Relaxed structures: NiMn2SnO6

Biaxial strain was applied to NiMn2SnO6 in the (0001) plane. Positive strain is tensile. The atoms and the rest of the lattice relaxed, so that the only stress is the imposed one.

NiMn2SnO6 (R3), spin-polarized, relaxed in PBE (VASP):
{"group": "R3", "cell": {"a": 5.184, "c": 13.94}, "sites": [["Mn", "3a", 0, 0, 0.146], ["Mn", "3a", 0, 0, 0.8478], ["Ni", "3a", 0, 0, 0.3552], ["O", "9b", 0.0367, 0.3686, 0.4204], ["O", "9b", 0.0371, 0.6893, 0.9154], ["Sn", "3a", 0, 0, 0.6435]]}

NiMn2SnO6 (R3), -1.5% biaxial strain in the (0001) plane, spin-polarized, relaxed in PBE (VASP):
{"group": "R3", "cell": {"a": 5.106, "c": 14.17}, "sites": [["Mn", "3a", 0, 0, 0.148], ["Mn", "3a", 0, 0, 0.8468], ["Ni", "3a", 0, 0, 0.3539], ["O", "9b", 0.0007, 0.3011, 0.7536], ["O", "9b", 0.0374, 0.6885, 0.9151], ["Sn", "3a", 0, 0, 0.6452]]}

NiMn2SnO6 (R3), +1.5% biaxial strain in the (0001) plane, spin-polarized, relaxed in PBE (VASP):
{"group": "R3", "cell": {"a": 5.262, "c": 13.726}, "sites": [["Mn", "3a", 0, 0, 0.1514], ["Mn", "3a", 0, 0, 0.8556], ["Ni", "3a", 0, 0, 0.6436], ["O", "9b", 0.0032, 0.2961, 0.2461], ["O", "9b", 0.0133, 0.6434, 0.4177], ["Sn", "3a", 0, 0, 0.3581]]}

NiMn2SnO6 (R3), +3% biaxial strain in the (0001) plane, spin-polarized, relaxed in PBE (VASP):
{"group": "R3", "cell": {"a": 5.339, "c": 13.525}, "sites": [["Mn", "3a", 0, 0, 0.143], ["Mn", "3a", 0, 0, 0.8494], ["Ni", "3a", 0, 0, 0.3574], ["O", "9b", 0.0356, 0.6901, 0.9159], ["O", "9b", 0.0437, 0.3725, 0.4207], ["Sn", "3a", 0, 0, 0.6404]]}

NiMn2SnO6 (R3), +3% biaxial strain in the (0001) plane, other dimensions held, spin-polarized, relaxed in PBE (VASP):
{"group": "R3", "cell": {"a": 5.339, "c": 13.943}, "sites": [["Mn", "3a", 0, 0, 0.1454], ["Mn", "3a", 0, 0, 0.8482], ["Ni", "3a", 0, 0, 0.3567], ["O", "9b", 0.0337, 0.688, 0.9151], ["O", "9b", 0.042, 0.3735, 0.4206], ["Sn", "3a", 0, 0, 0.6426]]}
